Pb4SnS3Te2 (Imm2)

This crystal was derived from Pb4SnS3Se2 (Imm2; itself made from PbS by substitution) by replacing Se by Te.

How was it computed?
Structure relaxed by r2SCAN in our DFT code. Relaxed separately: the hybrid HSE06 (our DFT code).

Computing times, on virtual CPUs of a shared AMD EPYC server
Method | k-points | One run
r2SCAN (our DFT code) | 7×7×7 | 3.6 min on 1 CPU
LAK (VASP) | 7×7×7 | not given
TASK (VASP) | 7×7×7 | not given
HSE06 (our DFT code) | 4×4×4 | 2 min on 4 CPUs
revPBE0 (our DFT code) | 4×4×4 | 1.8 min on 4 CPUs
One run is the wall time to compute the 10-atom cell from scratch, at fixed geometry with those k-points, plus any analysis of its bands, orbitals and charges, which differs between methods. Semilocal runs correct the energies, forces and stresses of HSE06 (our DFT code) and revPBE0 (our DFT code) for a coarse k-mesh, and a single run's time leaves them out.

A machine-learned potential finds that this structure, once disturbed, distorts and gains at least 29 meV per atom. Spin-orbit coupling is left out of the properties listed below, though the crystal holds Pb and Te. The formation energy's elemental references include the S8 molecule. The HSE06 k-mesh is coarse, which can put its gap about 0.05 eV off. A review of the runs doubts the band gap and volume per atom from r2SCAN (our DFT code), as the cell's symmetry or starting geometry may have kept it from a lower structure.

Where are the atoms?
The crystal is orthorhombic (Imm2). Its primitive cell in JSON:
{"lattice_angstrom": [[-4.3473, 0.0, 0.0], [0.0, 6.2356, 0.0], [2.1737, -3.1178, -10.9092]], "species": ["S", "S", "S", "Te", "Te", "Sn", "Pb", "Pb", "Pb", "Pb"], "fractional": [[0.5966, 0.0966, 0.1932], [0.2016, 0.7016, 0.4033], [0.3999, 0.8999, 0.7997], [0.0101, 0.5101, 0.0201], [0.7955, 0.2955, 0.5909], [0.614, 0.614, 0.228], [0.9951, 0.9951, 0.9902], [0.1848, 0.1848, 0.3697], [0.8012, 0.8012, 0.6024], [0.4012, 0.4012, 0.8024]]}

What does the calculation predict?
Method | Band gap (eV) | Formation energy (eV/atom) | Volume per atom (Å³) | Harmonic-mean electron mass (m_e)
r2SCAN | 0.43 | −0.506 | 29.57 | n/a
HSE06 | 0.65 | −0.429 | 29.80 | 0.176

In r2SCAN the gap is direct; the valence edge is mainly Te p, S p and Pb s; the conduction edge is mainly Pb p and Sn p. revPBE0 typically makes a semiconductor's gap 0.6 eV too wide. The hybrid revPBE0 in our DFT code disagrees on the band gap, giving 1.41 eV. TASK in the program VASP disagrees on the band gap, giving 1.09 eV.

What is known of its stability?
The polar vibrations of monochalcogenides of Ge, Sn or Pb are sensitive to the pseudopotential, the basis and, with a narrow gap or none, the k-mesh. Under one functional, two programs can differ on them by tens of cm⁻¹, and even on whether the cell is stable, so a difference between methods needn't come from the functional. At 0 K, r2SCAN finds it unstable, with imaginary vibration at the zone centre (down to 128i cm⁻¹).